Sn4S4SeTe3 (R3m)

The starting structure is that of SnS2 (Fd-3m), with 3/8 of the S replaced by Te and 1/8 of the S replaced by Se in one ordered arrangement.

Method
Structure relaxed by PBEsol in the program VASP. Also run on that structure: rSCAN (VASP). Relaxed separately: the machine-learned potential PET-MAD-S 1.6.

Computing times, on virtual CPUs of a shared server
Method | k-points | One run
PBEsol (VASP) | 5×5×5 | 4.3 min on 2 CPUs
rSCAN (VASP) | 5×5×5 | 5.3 min on 2 CPUs
PET-MAD-S 1.6 | n/a | under 1 s on 1 CPU
One run is the wall time to compute the 12-atom cell from scratch, at fixed geometry with those k-points, plus any analysis of its bands, orbitals and charges, which differs between methods.

The density of states is a broadened average over interpolated bands, and can be 20% or more from the value at the Fermi level itself. The formation energy's elemental references include the S8 molecule.

Properties
Formation energy (eV/atom): PBEsol gives −0.274, PET-MAD-S 1.6 gives −0.339
Volume per atom (Å³): PBEsol gives 27.08, PET-MAD-S 1.6 gives 28.19
Bulk modulus (GPa): PET-MAD-S 1.6 gives 38
Density of states within 0.4 eV of E_F (states/eV per atom): PBEsol gives 0.28, rSCAN gives 0.22

It has no band gap in PBEsol.

Stability
At 0 K, PET-MAD-S 1.6 finds no imaginary vibration at the zone centre.

Structure
The crystal is trigonal (R3m). Its primitive cell in POSCAR format:
Sn4S4SeTe3
1.0
3.8233 2.2074 6.4164
-3.8233 2.2074 6.4164
0 -4.4148 6.4164
S Se Sn Te
4 1 4 3
Direct
0.8565 0.3817 0.3817
0.3855 0.3855 0.3855
0.3817 0.8565 0.3817
0.3817 0.3817 0.8565
0.8756 0.8756 0.8756
0.1411 0.6227 0.6227
0.6179 0.6179 0.6179
0.6227 0.1411 0.6227
0.6227 0.6227 0.1411
0.3338 0.8903 0.8903
0.8903 0.3338 0.8903
0.8903 0.8903 0.3338